Relaxed structures from a DFT study of interstitial N in Cu2O (Pn-3m)

They can include metastable forms and reference structures, such as a clean host or a free molecule. Learned potentials proposed many of the starting structures, and made any amorphous part.

A periodic cell (80 Cu, 1 N and 40 O atoms, charge -1, atomic moments summing to 1.8 μB), relaxed in r2SCAN:
121
Lattice="4.2466 8.4931 8.4931 8.4931 -4.2466 8.4931 4.2466 8.4931 -8.4931" pbc="T T T"
Cu 6.331 6.486 -4.378
Cu 4.267 8.5 -4.29
Cu 6.326 10.649 -4.245
O 5.382 5.374 -3.247
O 5.271 9.583 -3.171
Cu 8.496 10.517 -2.16
Cu 2.125 4.151 -2.065
Cu 6.378 4.284 -2.143
Cu 4.32 6.314 -2.072
Cu 8.53 6.344 -2.121
Cu 6.354 8.495 -2.15
Cu 6.471 12.762 -2.056
O 7.397 7.388 -1.109
O 7.496 11.605 -1.062
O 3.02 3.072 -0.878
Cu 8.457 8.47 -0.064
Cu 6.282 2.104 0.02
Cu 8.447 4.263 0.032
Cu 6.333 6.345 -0.022
Cu 10.573 6.394 -0.037
Cu 6.389 10.599 0.013
Cu 8.561 12.7 -0.028
Cu 4.125 4.195 0.073
Cu 4.284 8.46 0.09
Cu 1.742 2.187 0.219
O 9.481 9.615 0.949
O 5.203 1.002 1.016
O 5.235 5.313 1.039
O 9.631 13.812 0.971
O 9.55 5.321 1.057
O 5.329 9.574 1.115
O 13.16 5.642 1.346
Cu 8.552 14.86 2.043
Cu 1.769 0.255 2.076
Cu 4.208 2.115 2.109
Cu 8.457 2.081 2.07
Cu 6.277 4.216 2.087
Cu 10.599 4.219 2.103
Cu 8.488 6.376 2.121
Cu 8.463 10.66 2.08
Cu 10.627 12.787 2.123
Cu 4.257 6.404 2.156
Cu 6.38 8.496 2.181
Cu 10.442 8.723 2.233
Cu 6.398 12.731 2.152
Cu 12.378 6.789 2.454
O 3.003 -0.911 2.949
O 7.315 3.095 3.11
O 11.726 3.165 3.12
O 3.156 3.206 3.179
O 7.455 7.422 3.224
O 7.447 11.672 3.235
O 11.623 11.754 3.274
O 11.394 7.881 3.557
Cu 4.121 0.001 4.091
Cu 8.56 4.01 4.095
Cu 8.523 -0.047 4.24
Cu 6.272 2.026 4.183
Cu 10.719 2.037 4.18
Cu 4.241 4.242 4.247
Cu 8.535 12.769 4.245
Cu 6.39 6.343 4.28
Cu 10.611 6.398 4.316
Cu 4.367 8.507 4.326
Cu 8.464 8.528 4.321
Cu 6.439 10.567 4.315
Cu 12.757 12.774 4.297
Cu 10.55 10.711 4.362
Cu 12.71 8.753 4.48
O 9.868 4.879 5.043
O 5.24 0.925 5.237
O 9.672 0.966 5.26
O 5.324 5.259 5.331
O 13.882 13.777 5.348
O 5.471 9.475 5.433
O 9.501 9.612 5.412
O 13.935 9.69 5.468
Cu 8.8 5.907 6.115
Cu 6.351 -0.083 6.304
Cu 8.596 2.011 6.328
Cu 6.431 4.166 6.332
Cu 8.557 -2.183 6.387
Cu 10.797 3.996 6.354
Cu 4.277 6.342 6.424
Cu 12.722 6.373 6.428
Cu 6.617 8.276 6.369
Cu 14.961 12.755 6.443
Cu 10.567 8.543 6.487
Cu 8.383 10.576 6.521
Cu 12.766 10.692 6.486
O 7.799 6.988 7.134
O 7.443 -1.093 7.387
O 7.537 3.098 7.365
O 11.654 7.425 7.49
O 11.596 11.701 7.488
O 16.011 11.712 7.529
O 11.766 3.046 7.587
Cu 4.871 8.188 8.213
Cu 6.576 6.168 8.294
Cu 6.396 2.099 8.402
Cu 8.473 8.295 8.37
Cu 8.437 -0.008 8.505
Cu 8.529 4.186 8.493
Cu 12.758 8.471 8.524
Cu 10.581 2.068 8.599
Cu 10.57 6.377 8.559
N 6.572 8.782 8.624
Cu 14.931 10.644 8.554
O 9.423 1.08 9.631
O 9.513 5.286 9.612
O 13.847 9.538 9.554
Cu 8.378 6.438 10.519
Cu 12.731 6.396 10.636
Cu 10.554 8.491 10.575
Cu 10.523 0.015 10.663
Cu 8.415 2.19 10.691
Cu 10.63 4.294 10.685
O 11.751 3.269 11.726
O 11.638 7.465 11.663
Cu 10.727 2.223 12.841
Cu 10.652 6.362 12.755

A periodic cell (80 Cu and 40 O atoms), relaxed in r2SCAN:
120
Lattice="4.2466 8.4931 8.4931 8.4931 -4.2466 8.4931 4.2466 8.4931 -8.4931" pbc="T T T"
Cu 6.361 6.391 -4.264
Cu 6.374 10.634 -4.247
O 5.313 5.323 -3.196
O 5.309 9.582 -3.179
Cu 2.143 4.231 -2.126
Cu 6.374 4.264 -2.129
Cu 4.248 6.367 -2.118
Cu 8.516 6.359 -2.113
Cu 6.373 8.505 -2.135
Cu 8.507 10.598 -2.148
Cu 6.394 12.734 -2.123
O 3.187 3.16 -1.055
O 7.425 7.424 -1.085
O 7.459 11.661 -1.075
Cu 2.091 2.145 0.017
Cu 6.353 2.12 0
Cu 4.234 4.239 0.003
Cu 12.735 4.25 0.023
Cu 8.473 4.252 0.004
Cu 6.354 6.374 -0.018
Cu 10.616 6.366 0.003
Cu 8.481 8.488 -0.022
Cu 6.387 10.612 -0.011
Cu 8.508 12.732 -0.009
O 9.545 9.546 1.041
O 5.3 1.046 1.059
O 1.022 1.098 1.084
O 5.288 5.322 1.051
O 9.543 5.309 1.06
O 5.31 9.57 1.056
O 9.544 13.813 1.058
Cu 2.085 0.031 2.139
Cu 4.232 2.116 2.106
Cu 8.505 2.137 2.116
Cu 10.601 4.249 2.129
Cu 6.355 4.255 2.104
Cu 4.242 6.382 2.129
Cu 8.477 6.377 2.111
Cu 6.374 8.509 2.117
Cu 10.61 8.519 2.133
Cu 8.488 10.604 2.11
Cu 6.389 12.739 2.115
Cu 10.611 12.77 2.132
Cu 8.492 14.898 2.108
Cu 12.711 6.409 2.152
O 3.168 -1.05 3.157
O 3.187 3.192 3.172
O 7.41 3.18 3.162
O 11.684 3.206 3.189
O 7.433 7.446 3.18
O 11.657 7.474 3.222
O 7.445 11.675 3.18
O 11.677 11.718 3.201
Cu 4.237 0.001 4.219
Cu 8.516 0.001 4.243
Cu 6.364 2.103 4.222
Cu 10.647 2.118 4.249
Cu 4.262 4.237 4.237
Cu 8.481 4.22 4.232
Cu 12.743 4.275 4.247
Cu 6.38 6.373 4.239
Cu 8.504 8.502 4.239
Cu 6.383 10.621 4.25
Cu 8.507 12.741 4.24
Cu 10.618 6.364 4.256
Cu 4.276 8.495 4.275
Cu 12.738 8.523 4.274
Cu 10.627 10.644 4.262
Cu 12.76 12.748 4.271
O 5.315 1.033 5.287
O 9.584 1.054 5.307
O 5.338 5.286 5.295
O 9.569 5.258 5.29
O 5.341 9.558 5.331
O 9.575 9.553 5.304
O 13.814 9.567 5.338
O 13.839 13.791 5.333
Cu 8.521 -2.118 6.389
Cu 6.37 -0.021 6.363
Cu 8.523 2.114 6.371
Cu 6.395 4.22 6.36
Cu 10.628 4.219 6.377
Cu 4.282 6.345 6.367
Cu 8.51 6.328 6.358
Cu 12.743 6.39 6.384
Cu 6.412 8.479 6.366
Cu 10.622 8.493 6.384
Cu 8.496 10.596 6.37
Cu 12.739 10.624 6.392
Cu 14.903 12.727 6.389
O 7.438 -1.064 7.439
O 7.452 3.164 7.432
O 7.459 7.394 7.419
O 11.659 11.682 7.437
O 15.968 11.656 7.435
O 11.683 3.168 7.456
O 11.675 7.432 7.458
Cu 8.476 0.01 8.512
Cu 6.368 2.108 8.477
Cu 10.608 2.124 8.52
Cu 8.503 4.236 8.498
Cu 12.735 4.24 8.517
Cu 6.383 6.345 8.479
Cu 10.635 6.349 8.521
Cu 8.518 8.458 8.481
Cu 12.746 8.5 8.504
Cu 14.898 10.598 8.49
O 9.53 1.075 9.577
O 9.559 5.29 9.574
O 13.818 9.561 9.556
Cu 10.594 0.01 10.632
Cu 8.482 2.147 10.639
Cu 10.618 4.232 10.644
Cu 8.481 6.375 10.596
Cu 12.748 6.386 10.616
Cu 10.608 8.484 10.622
O 11.697 3.192 11.711
O 11.683 7.438 11.686
Cu 10.627 2.137 12.771
Cu 10.642 6.365 12.757

A periodic cell (80 Cu, 1 N and 40 O atoms, charge +1, atomic moments summing to 1.8 μB), relaxed in r2SCAN:
121
Lattice="4.2466 8.4931 8.4931 8.4931 -4.2466 8.4931 4.2466 8.4931 -8.4931" pbc="T T T"
Cu 6.29 6.435 -4.329
Cu 6.45 10.636 -4.304
O 5.225 5.385 -3.263
O 5.322 9.601 -3.277
Cu 6.331 4.331 -2.246
Cu 6.35 8.53 -2.185
Cu 8.548 10.576 -2.196
Cu 4.175 6.391 -2.145
Cu 8.42 6.396 -2.148
Cu 6.456 12.7 -2.143
O 7.376 7.474 -1.085
O 7.529 11.64 -1.092
O 3.066 3.123 -1.015
Cu 8.467 4.34 -0.095
Cu 8.459 8.541 -0.052
Cu 8.55 12.771 -0.057
Cu 4.189 4.212 -0.045
Cu 6.336 6.378 -0.032
Cu 10.552 6.403 0.002
Cu 4.24 8.476 -0.025
Cu 6.411 10.617 -0.049
Cu 1.928 2.064 0.056
O 5.755 1.064 1.042
O 5.305 5.248 0.991
O 5.328 9.552 0.987
O 9.527 9.621 0.982
O 9.562 13.903 0.986
N 3.2 1.019 1.093
O 0.647 1.067 1.081
O 9.47 5.351 1.06
Cu 4.499 2.084 2.038
Cu 10.59 12.799 2.044
Cu 1.881 0.04 2.08
Cu 8.574 2.119 2.092
Cu 2.182 4.22 2.14
Cu 6.373 4.192 2.055
Cu 10.535 4.271 2.103
Cu 4.264 6.325 2.065
Cu 8.445 6.431 2.134
Cu 6.374 8.516 2.091
Cu 10.547 8.61 2.124
Cu 8.469 10.625 2.105
Cu 6.41 12.702 2.14
Cu 8.496 14.954 2.057
Cu 12.459 6.445 2.164
O 3.087 -0.992 3.101
O 3.313 3.117 3.086
O 7.473 3.173 3.123
O 11.647 3.227 3.136
O 11.61 11.695 3.101
O 7.437 7.52 3.214
O 7.398 11.607 3.232
O 11.559 7.594 3.27
Cu 4.217 -0.032 4.197
Cu 6.406 2.083 4.151
Cu 10.621 2.153 4.219
Cu 4.339 4.191 4.159
Cu 8.511 4.243 4.202
Cu 12.742 4.287 4.169
Cu 6.419 6.382 4.231
Cu 10.573 10.668 4.229
Cu 8.437 12.734 4.239
Cu 12.658 12.753 4.177
Cu 8.547 -0.065 4.303
Cu 10.541 6.449 4.28
Cu 4.246 8.446 4.255
Cu 8.508 8.557 4.298
Cu 12.743 8.555 4.279
Cu 6.344 10.551 4.313
O 5.342 1.018 5.21
O 5.397 5.239 5.236
O 9.583 1.08 5.295
O 9.553 5.288 5.299
O 13.896 9.537 5.307
O 13.692 13.777 5.302
O 5.277 9.484 5.377
O 9.572 9.618 5.368
Cu 6.375 -0.011 6.334
Cu 6.458 4.232 6.342
Cu 4.311 6.302 6.269
Cu 12.777 6.391 6.331
Cu 12.813 10.661 6.278
Cu 14.801 12.678 6.276
Cu 8.48 -2.166 6.432
Cu 10.586 -0.018 6.38
Cu 8.535 2.134 6.373
Cu 10.605 4.232 6.375
Cu 8.553 6.395 6.375
Cu 6.413 8.446 6.386
Cu 10.635 8.535 6.415
Cu 8.446 10.651 6.394
O 11.732 11.799 7.238
O 15.9 11.579 7.261
O 7.408 -1.057 7.44
O 7.515 3.217 7.447
O 11.729 7.441 7.418
O 11.626 3.163 7.463
O 7.576 7.505 7.462
Cu 6.448 6.43 8.445
Cu 14.906 10.55 8.411
Cu 10.879 10.67 8.393
Cu 16.757 12.706 8.419
Cu 8.491 -0.042 8.529
Cu 10.588 2.086 8.536
Cu 6.39 2.173 8.454
Cu 8.542 4.307 8.516
Cu 10.659 6.413 8.508
Cu 12.818 8.482 8.48
Cu 8.741 8.55 8.516
O 13.891 9.534 9.549
O 9.55 1.005 9.608
O 9.585 5.38 9.591
Cu 8.477 2.124 10.602
Cu 10.627 4.249 10.606
Cu 12.792 6.296 10.633
Cu 8.456 6.404 10.625
Cu 10.891 8.427 10.658
O 11.716 3.164 11.618
O 11.766 7.284 11.794
Cu 10.672 2.1 12.695
Cu 10.584 6.297 12.783

A periodic cell (80 Cu, 1 N and 40 O atoms, charge -2, atomic moments summing to 0.9 μB), relaxed in r2SCAN:
121
Lattice="4.2466 8.4931 8.4931 8.4931 -4.2466 8.4931 4.2466 8.4931 -8.4931" pbc="T T T"
Cu 6.369 10.532 -4.251
Cu 6.387 6.473 -4.229
O 5.27 5.379 -3.245
O 5.293 9.602 -3.088
Cu 6.391 4.365 -2.212
Cu 8.534 10.57 -2.222
Cu 4.234 6.361 -2.09
Cu 8.514 6.426 -2.095
Cu 6.379 8.512 -2.075
O 7.398 11.551 -1.159
O 3.07 3.062 -1.062
O 7.429 7.443 -1
Cu 4.203 4.114 -0.05
Cu 8.395 12.675 -0.096
Cu 2.003 2.031 0.049
Cu 12.725 4.233 0.023
Cu 8.563 4.367 0.024
Cu 6.353 6.344 0.011
Cu 8.514 8.547 -0.014
Cu 6.362 10.576 0.005
Cu 4.258 8.479 0.129
Cu 10.546 6.463 0.161
O 9.385 13.796 0.943
O 5.306 5.179 0.975
O 9.627 9.641 0.96
O 1 1 1.211
O 9.534 5.363 1.225
O 5.308 9.605 1.153
Cu 4.326 1.996 1.892
Cu 8.537 10.679 2.008
Cu 10.513 12.816 2.048
Cu 8.572 2.26 2.143
Cu 6.454 4.311 2.143
Cu 10.58 8.571 2.116
Cu 8.432 14.867 2.078
Cu 2.13 4.105 2.156
Cu 10.653 4.296 2.223
Cu 4.353 6.206 2.176
Cu 12.696 6.332 2.248
Cu 6.334 8.512 2.214
Cu 8.419 6.403 2.261
O 3.206 2.902 3.031
O 7.482 11.757 3.05
O 3.189 -0.982 3.219
O 11.744 3.215 3.232
O 11.564 7.447 3.192
O 11.6 11.822 3.18
O 7.597 3.365 3.253
O 7.314 7.422 3.312
Cu 4.227 3.976 4.126
Cu 6.308 10.87 4.135
Cu 8.508 12.826 4.133
Cu 4.293 0.01 4.249
Cu 8.472 0.155 4.246
Cu 6.513 2.223 4.214
Cu 12.641 8.488 4.25
Cu 10.585 10.684 4.222
Cu 12.713 12.85 4.247
Cu 10.66 2.188 4.307
Cu 12.727 4.291 4.345
Cu 6.298 6.217 4.333
Cu 8.427 8.523 4.294
Cu 8.598 4.385 4.432
Cu 10.604 6.423 4.383
O 5.43 1.104 5.201
O 5.216 5.003 5.272
O 13.737 9.503 5.309
O 9.568 9.575 5.294
O 13.826 13.863 5.327
O 9.583 1.125 5.355
O 9.659 5.392 5.569
Cu 6.006 8.794 6.011
Cu 4.13 6.127 6.314
Cu 8.381 6.538 6.346
Cu 14.819 8.425 6.339
Cu 8.401 10.572 6.311
Cu 12.785 10.708 6.309
Cu 14.899 12.778 6.349
Cu 10.592 0.017 6.427
Cu 6.369 0.116 6.431
Cu 6.431 4.147 6.409
O 6.638 7.174 6.41
Cu 10.511 8.428 6.417
Cu 8.33 -1.828 6.471
Cu 8.638 2.246 6.474
Cu 10.72 4.265 6.546
Cu 12.699 6.39 6.466
O 15.976 11.673 7.34
O 11.815 11.9 7.308
O 11.604 7.411 7.527
O 11.726 3.115 7.571
O 7.665 3.338 7.566
O 7.319 -0.875 7.659
Cu 5.985 6.382 8.013
Cu 10.777 10.764 8.293
Cu 14.871 10.68 8.428
Cu 6.523 2.247 8.504
Cu 8.026 4.981 8.457
Cu 12.715 8.519 8.495
Cu 8.468 0.143 8.67
Cu 10.691 2.053 8.654
Cu 10.723 6.232 8.694
Cu 8.81 8.108 8.672
N 7.664 6.737 9.035
O 9.754 9.632 9.265
O 13.774 9.655 9.499
O 9.587 1.099 9.772
O 9.748 5.118 9.807
Cu 6.546 8.09 9.783
Cu 14.87 8.574 10.515
Cu 10.723 8.666 10.511
Cu 12.716 6.481 10.65
Cu 8.479 2.188 10.765
Cu 10.801 4.051 10.797
Cu 8.607 6.303 10.801
O 11.646 7.589 11.685
O 11.889 2.997 11.853
Cu 12.645 4.446 12.705
Cu 10.567 6.487 12.718
Cu 10.693 2.002 12.827
O 13.5 5.825 13.638

A periodic cell (80 Cu, 1 N and 40 O atoms, atomic moments summing to 0.9 μB), relaxed in r2SCAN:
121
Lattice="4.2466 8.4931 8.4931 8.4931 -4.2466 8.4931 4.2466 8.4931 -8.4931" pbc="T T T"
Cu 6.332 6.492 -4.376
Cu 4.271 8.519 -4.284
Cu 6.336 10.659 -4.234
O 5.4 5.376 -3.232
O 5.28 9.593 -3.164
Cu 8.507 10.514 -2.165
Cu 2.125 4.161 -2.061
Cu 6.386 4.282 -2.121
Cu 4.325 6.323 -2.073
Cu 8.545 6.342 -2.106
Cu 6.362 8.502 -2.144
Cu 6.471 12.763 -2.054
O 7.406 7.39 -1.107
O 7.493 11.595 -1.07
O 3.041 3.084 -0.883
Cu 8.461 8.474 -0.056
Cu 6.271 2.103 0.027
Cu 8.452 4.268 0.05
Cu 6.337 6.359 -0.012
Cu 10.581 6.4 -0.033
Cu 6.389 10.593 0.01
Cu 8.535 12.691 -0.016
Cu 4.136 4.212 0.077
Cu 4.279 8.465 0.079
Cu 1.768 2.215 0.219
O 5.171 0.993 1
O 9.49 9.61 0.966
O 9.614 13.785 0.994
O 5.235 5.332 1.056
O 9.558 5.333 1.066
O 5.32 9.576 1.113
O 13.211 5.634 1.309
Cu 1.796 0.263 2.063
Cu 4.216 2.124 2.116
Cu 8.459 2.084 2.065
Cu 6.278 4.231 2.098
Cu 10.605 4.228 2.106
Cu 8.497 6.388 2.134
Cu 8.473 10.666 2.088
Cu 6.403 12.742 2.139
Cu 10.64 12.782 2.141
Cu 8.546 14.853 2.056
Cu 4.254 6.425 2.17
Cu 6.382 8.502 2.175
Cu 10.477 8.72 2.233
Cu 12.431 6.769 2.437
O 3.006 -0.908 2.942
O 7.32 3.098 3.106
O 11.736 3.182 3.125
O 3.17 3.212 3.19
O 7.465 7.442 3.23
O 7.458 11.695 3.231
O 11.668 11.779 3.289
O 11.439 7.854 3.536
Cu 4.126 0.002 4.092
Cu 8.538 4.041 4.098
Cu 8.528 -0.026 4.218
Cu 6.284 2.021 4.177
Cu 10.73 2.055 4.189
Cu 4.257 4.251 4.257
Cu 6.404 6.355 4.28
Cu 10.62 6.402 4.312
Cu 4.366 8.531 4.333
Cu 8.492 8.552 4.302
Cu 6.456 10.588 4.311
Cu 8.551 12.777 4.252
Cu 12.808 12.788 4.32
Cu 10.588 10.734 4.365
Cu 12.728 8.746 4.48
O 9.827 4.925 5.063
O 5.252 0.922 5.232
O 9.678 0.971 5.254
O 5.34 5.277 5.337
O 5.482 9.502 5.429
O 9.53 9.628 5.401
O 13.925 13.793 5.376
O 13.936 9.697 5.477
Cu 8.789 5.965 6.152
Cu 6.361 -0.084 6.306
Cu 8.6 2.014 6.32
Cu 10.776 4.003 6.336
Cu 6.437 4.163 6.327
Cu 8.573 -2.149 6.378
Cu 4.281 6.343 6.433
Cu 12.719 6.379 6.429
Cu 6.637 8.324 6.357
Cu 10.592 8.544 6.458
Cu 8.418 10.619 6.496
Cu 12.769 10.695 6.502
Cu 15.008 12.765 6.465
O 7.748 7.014 7.179
O 7.457 -1.084 7.399
O 7.533 3.088 7.362
O 11.641 7.427 7.492
O 11.603 11.697 7.513
O 11.755 3.06 7.567
O 16.055 11.722 7.561
Cu 4.933 8.179 8.215
Cu 6.555 6.113 8.31
Cu 6.4 2.086 8.408
Cu 8.46 8.292 8.366
Cu 8.45 0.005 8.512
Cu 8.53 4.166 8.493
Cu 12.752 8.48 8.515
Cu 10.586 2.079 8.594
Cu 10.574 6.362 8.555
N 6.612 8.852 8.618
Cu 14.946 10.653 8.56
O 13.845 9.546 9.541
O 9.443 1.084 9.638
O 9.505 5.282 9.604
Cu 8.384 6.428 10.533
Cu 12.726 6.405 10.632
Cu 10.54 8.501 10.569
Cu 10.549 0.022 10.663
Cu 8.434 2.195 10.702
Cu 10.625 4.299 10.687
O 11.748 3.287 11.74
O 11.636 7.483 11.651
Cu 10.659 6.386 12.756
Cu 10.73 2.242 12.863

A periodic cell (80 Cu and 40 O atoms), relaxed in r2SCAN:
120
Lattice="4.2466 8.4931 8.4931 8.4931 -4.2466 8.4931 4.2466 8.4931 -8.4931" pbc="T T T"
Cu 6.36 6.403 -4.275
Cu 6.364 10.644 -4.242
O 5.317 5.337 -3.2
O 5.308 9.585 -3.174
Cu 2.156 4.209 -2.128
Cu 6.368 4.268 -2.133
Cu 4.253 6.359 -2.102
Cu 8.519 6.358 -2.112
Cu 6.374 8.502 -2.14
Cu 8.516 10.582 -2.146
Cu 6.413 12.745 -2.11
O 7.417 7.414 -1.087
O 7.463 11.645 -1.077
O 3.184 3.143 -1.038
Cu 2.081 2.139 0.037
Cu 6.337 2.119 0
Cu 4.218 4.242 0.012
Cu 8.465 4.257 0.003
Cu 12.733 4.264 0.038
Cu 6.346 6.369 -0.016
Cu 10.612 6.366 -0.001
Cu 4.243 8.479 0.032
Cu 8.479 8.484 -0.034
Cu 6.386 10.604 -0.011
Cu 8.508 12.72 -0.011
O 5.268 1.044 1.044
O 9.545 9.551 1.017
O 9.545 13.812 1.044
O 0.987 1.128 1.114
O 5.275 5.325 1.057
O 9.54 5.311 1.057
O 5.311 9.566 1.062
Cu 2.071 0.047 2.13
Cu 4.218 2.119 2.105
Cu 8.489 2.111 2.093
Cu 6.34 4.245 2.1
Cu 10.608 4.259 2.124
Cu 4.236 6.398 2.129
Cu 8.476 6.377 2.109
Cu 6.369 8.507 2.13
Cu 10.596 8.543 2.14
Cu 8.493 10.61 2.091
Cu 6.395 12.733 2.123
Cu 10.608 12.78 2.133
Cu 8.499 14.893 2.106
Cu 12.689 6.453 2.187
O 3.165 -1.036 3.136
O 7.41 3.17 3.141
O 3.179 3.197 3.175
O 11.692 3.214 3.18
O 7.431 7.438 3.185
O 7.461 11.67 3.182
O 11.668 11.744 3.223
O 11.65 7.53 3.255
Cu 4.242 -0.002 4.208
Cu 8.523 -0.013 4.222
Cu 6.365 2.101 4.214
Cu 10.653 2.118 4.228
Cu 4.262 4.236 4.235
Cu 8.508 4.199 4.2
Cu 12.745 4.28 4.248
Cu 6.386 6.363 4.249
Cu 8.51 8.492 4.239
Cu 8.518 12.746 4.235
Cu 10.63 6.383 4.266
Cu 4.296 8.502 4.279
Cu 12.745 8.566 4.308
Cu 6.416 10.608 4.262
Cu 10.627 10.648 4.27
Cu 12.764 12.771 4.282
O 5.327 1.025 5.284
O 9.612 1.024 5.279
O 9.604 5.226 5.261
O 5.34 5.276 5.301
O 5.362 9.558 5.345
O 9.571 9.552 5.304
O 13.86 13.799 5.342
O 13.841 9.597 5.364
Cu 8.547 2.082 6.343
Cu 6.412 4.207 6.345
Cu 8.537 6.279 6.327
Cu 8.528 -2.129 6.399
Cu 6.386 -0.025 6.361
Cu 10.643 4.19 6.369
Cu 4.287 6.335 6.376
Cu 12.739 6.384 6.395
Cu 6.422 8.456 6.366
Cu 10.621 8.486 6.375
Cu 8.495 10.588 6.38
Cu 12.743 10.636 6.408
Cu 14.929 12.733 6.392
O 7.445 -1.07 7.442
O 7.476 3.14 7.401
O 7.48 7.354 7.388
O 11.645 11.687 7.442
O 15.985 11.656 7.446
O 11.683 3.15 7.475
O 11.666 7.43 7.46
Cu 8.473 0.012 8.517
Cu 6.381 2.103 8.454
Cu 10.6 2.11 8.535
Cu 8.505 4.214 8.483
Cu 6.391 6.332 8.461
Cu 10.61 6.349 8.509
Cu 8.501 8.446 8.459
Cu 12.742 8.491 8.507
Cu 14.903 10.598 8.493
O 9.506 1.083 9.599
O 9.541 5.284 9.563
O 13.827 9.546 9.551
Cu 10.586 0.019 10.64
Cu 10.613 4.251 10.644
Cu 8.473 6.377 10.586
Cu 12.741 6.385 10.609
Cu 10.588 8.486 10.6
Cu 8.463 2.165 10.659
O 11.701 3.219 11.71
O 11.671 7.445 11.664
Cu 10.65 2.16 12.785
Cu 10.645 6.374 12.752

A periodic cell (80 Cu, 1 N and 40 O atoms, charge -1, atomic moments summing to 1.8 μB), relaxed in r2SCAN:
121
Lattice="4.2466 8.4931 8.4931 8.4931 -4.2466 8.4931 4.2466 8.4931 -8.4931" pbc="T T T"
O 7.203 6.773 -5.022
Cu 4.234 8.416 -4.212
Cu 6.334 10.683 -4.163
Cu 5.972 6.034 -3.974
O 5.271 9.532 -3.169
O 4.858 5.059 -2.887
Cu 8.532 6.359 -2.192
Cu 8.441 10.475 -2.19
Cu 6.339 4.281 -2.12
Cu 6.335 8.444 -2.126
Cu 6.432 12.632 -2.137
Cu 3.998 6.372 -1.952
O 7.412 7.359 -1.093
O 7.481 11.574 -1.056
O 3.07 3.162 -0.962
Cu 6.756 2.504 -0.289
Cu 8.723 4.418 -0.067
Cu 4.165 4.26 0.05
Cu 6.341 6.356 0.014
Cu 10.632 6.415 0.003
Cu 8.463 8.443 -0.04
Cu 6.354 10.601 0.027
Cu 10.569 10.581 -0.042
Cu 8.525 12.706 -0.049
Cu 2.14 2.012 0.147
O 5.576 1.716 0.778
O 9.532 9.5 1.029
O 9.581 13.812 0.97
O 5.29 5.298 1.083
O 5.25 9.624 1.133
O 9.658 5.381 1.183
O 1.224 0.839 1.259
N 4.198 -0.019 2.024
Cu 10.601 12.705 2.036
Cu 8.457 2.184 2.12
Cu 2.119 4.221 2.113
Cu 10.646 8.445 2.051
Cu 8.444 10.574 2.053
Cu 8.516 14.813 2.108
Cu 10.676 4.23 2.193
Cu 6.38 4.293 2.178
Cu 12.834 6.222 2.166
Cu 4.274 6.386 2.161
Cu 8.516 6.425 2.178
Cu 6.323 8.551 2.177
Cu 2.159 -0.446 2.32
Cu 3.874 1.715 2.466
O 11.723 7.373 3.09
O 7.31 11.619 3.057
O 11.694 11.701 3.131
O 11.678 3.08 3.221
O 7.442 7.509 3.206
O 7.39 3.188 3.253
O 3.181 3.252 3.251
Cu 8.361 0.049 4.142
Cu 4.066 -0.397 4.235
Cu 10.553 2.043 4.238
Cu 6.26 2.064 4.2
Cu 10.624 6.395 4.196
Cu 12.792 8.408 4.171
Cu 6.335 10.584 4.235
Cu 10.628 10.674 4.219
Cu 12.827 12.717 4.184
Cu 4.293 4.286 4.269
Cu 8.443 4.293 4.275
Cu 6.403 6.424 4.271
Cu 4.3 8.501 4.319
Cu 8.512 8.57 4.267
Cu 8.231 12.608 4.299
O 5.128 0.917 5.121
O 13.889 9.42 5.244
O 13.89 13.822 5.218
O 9.478 0.971 5.28
O 5.34 5.361 5.331
O 9.493 5.423 5.278
O 9.549 9.672 5.32
O 5.369 9.537 5.402
Cu 6.245 -0.041 6.23
Cu 12.931 10.651 6.2
Cu 8.441 2.07 6.325
Cu 14.976 12.821 6.322
Cu 8.488 -2.116 6.374
Cu 10.49 -0.081 6.416
Cu 6.375 4.257 6.364
Cu 10.527 4.367 6.375
Cu 4.293 6.422 6.406
Cu 12.709 6.38 6.368
Cu 8.541 6.514 6.428
Cu 10.62 8.592 6.365
Cu 8.432 10.65 6.437
Cu 6.475 8.541 6.495
O 12.086 11.996 7.104
O 7.352 -1.028 7.331
O 7.4 3.141 7.395
O 11.658 7.479 7.409
O 15.99 11.767 7.449
O 11.527 3.327 7.52
O 7.605 7.591 7.594
Cu 8.44 -0.029 8.43
Cu 10.64 6.297 8.42
Cu 12.72 8.579 8.443
Cu 10.53 2.135 8.519
Cu 8.468 4.175 8.48
Cu 6.483 6.424 8.507
Cu 8.676 8.9 8.505
Cu 14.908 10.691 8.48
Cu 12.649 4.343 8.568
Cu 4.36 8.443 8.594
O 9.509 0.983 9.532
O 9.589 5.192 9.504
O 13.78 9.661 9.5
Cu 8.824 6.712 10.262
Cu 10.568 8.914 10.427
Cu 14.776 8.512 10.536
Cu 8.462 2.08 10.58
Cu 12.628 6.516 10.563
Cu 10.635 4.223 10.654
O 11.494 7.635 11.488
O 11.729 3.211 11.733
Cu 10.582 6.459 12.59
Cu 10.673 2.084 12.737
